Relaxed structures: Ba2NCl

In Ba2NCl, every Ba atom was replaced by Mg, Ca or Sr. Each began in the structure of Ba2NCl, and the atoms and the lattice relaxed within its symmetry.

Ba2NCl (R-3m), relaxed in r2SCAN (our DFT code):
{"group": "R-3m", "cell": {"a": 4.103, "c": 22.876}, "sites": [["Ba", "6c", 0, 0, 0.269], ["Cl", "3b", 0, 0, 0.5], ["N", "3a", 0, 0, 0]]}

Ba2NCl (R-3m), relaxed in AM05 (VASP):
{"group": "R-3m", "cell": {"a": 4.069, "c": 22.773}, "sites": [["Ba", "6c", 0, 0, 0.2691], ["Cl", "3b", 0, 0, 0.5], ["N", "3a", 0, 0, 0]]}

Mg2NCl (R-3m), relaxed in r2SCAN (our DFT code):
{"group": "R-3m", "cell": {"a": 3.293, "c": 17.816}, "sites": [["Cl", "3b", 0, 0, 0.5], ["Mg", "6c", 0, 0, 0.2771], ["N", "3a", 0, 0, 0]]}

Mg2NCl (R-3m), relaxed in AM05 (VASP):
{"group": "R-3m", "cell": {"a": 3.293, "c": 17.833}, "sites": [["Cl", "3b", 0, 0, 0.5], ["Mg", "6c", 0, 0, 0.2771], ["N", "3a", 0, 0, 0]]}

Ca2NCl (R-3m), relaxed in r2SCAN (our DFT code):
{"group": "R-3m", "cell": {"a": 3.647, "c": 19.722}, "sites": [["Ca", "6c", 0, 0, 0.2713], ["Cl", "3b", 0, 0, 0.5], ["N", "3a", 0, 0, 0]]}

Ca2NCl (R-3m), relaxed in AM05 (VASP):
{"group": "R-3m", "cell": {"a": 3.626, "c": 19.708}, "sites": [["Ca", "6c", 0, 0, 0.2713], ["Cl", "3b", 0, 0, 0.5], ["N", "3a", 0, 0, 0]]}

Sr2NCl (R-3m), relaxed in r2SCAN (our DFT code):
{"group": "R-3m", "cell": {"a": 3.889, "c": 21.102}, "sites": [["Cl", "3b", 0, 0, 0.5], ["N", "3a", 0, 0, 0], ["Sr", "6c", 0, 0, 0.2698]]}

Sr2NCl (R-3m), relaxed in AM05 (VASP):
{"group": "R-3m", "cell": {"a": 3.87, "c": 21.112}, "sites": [["Cl", "3b", 0, 0, 0.5], ["N", "3a", 0, 0, 0], ["Sr", "6c", 0, 0, 0.2699]]}

Sr2NCl (R-3m), held on the lattice of Ba2NCl, relaxed in r2SCAN (our DFT code):
{"group": "R-3m", "cell": {"a": 4.103, "c": 22.878}, "sites": [["Cl", "3b", 0, 0, 0.5], ["N", "3a", 0, 0, 0], ["Sr", "6c", 0, 0, 0.2732]]}

Sr2NCl (R-3m), held on the lattice of Ba2NCl, relaxed in PBEsol (our DFT code):
{"group": "R-3m", "cell": {"a": 4.047, "c": 22.626}, "sites": [["Cl", "3b", 0, 0, 0.5], ["N", "3a", 0, 0, 0], ["Sr", "6c", 0, 0, 0.2729]]}

Sr2NCl (R-3m), held on the lattice of Ba2NCl, relaxed in AM05 (VASP):
{"group": "R-3m", "cell": {"a": 4.068, "c": 22.773}, "sites": [["Cl", "3b", 0, 0, 0.5], ["N", "3a", 0, 0, 0], ["Sr", "6c", 0, 0, 0.2732]]}
